Relaxed structures: FeRhPtAl

A uniaxial stress strained FeRhPtAl along [010]. Positive strain is tensile. Indices refer to the conventional cell of the ordered crystal (Pmmm). On the tetragonal axes of the simpler crystal in which Al and Fe aren't told apart, [010] is of the type <100>. The atoms and the rest of the lattice relaxed, so that the only stress is the imposed one.

FeRhPtAl (Pmmm), +1% uniaxial strain along [010], spin-polarized, relaxed in PBEsol (VASP):
{"group": "Pmmm", "cell": {"a": 3.364, "b": 3.99, "c": 4.035}, "sites": [["Al", "1a", 0, 0, 0], ["Fe", "1g", 0, 0.5, 0.5], ["Pt", "1d", 0.5, 0, 0.5], ["Rh", "1f", 0.5, 0.5, 0]]}

FeRhPtAl (Pmmm), +2% uniaxial strain along [010], spin-polarized, relaxed in PBEsol (VASP):
{"group": "Pmmm", "cell": {"a": 3.346, "b": 3.984, "c": 4.075}, "sites": [["Al", "1a", 0, 0, 0], ["Fe", "1g", 0, 0.5, 0.5], ["Pt", "1d", 0.5, 0, 0.5], ["Rh", "1f", 0.5, 0.5, 0]]}

FeRhPtAl (Pmmm), +3% uniaxial strain along [010], spin-polarized, relaxed in PBEsol (VASP):
{"group": "Pmmm", "cell": {"a": 3.328, "b": 3.979, "c": 4.115}, "sites": [["Al", "1a", 0, 0, 0], ["Fe", "1g", 0, 0.5, 0.5], ["Pt", "1d", 0.5, 0, 0.5], ["Rh", "1f", 0.5, 0.5, 0]]}

FeRhPtAl (Pmmm), +3% uniaxial strain along [010], other dimensions held, spin-polarized, relaxed in PBEsol (VASP):
{"group": "Pmmm", "cell": {"a": 3.384, "b": 3.996, "c": 4.115}, "sites": [["Al", "1a", 0, 0, 0], ["Fe", "1g", 0, 0.5, 0.5], ["Pt", "1d", 0.5, 0, 0.5], ["Rh", "1f", 0.5, 0.5, 0]]}
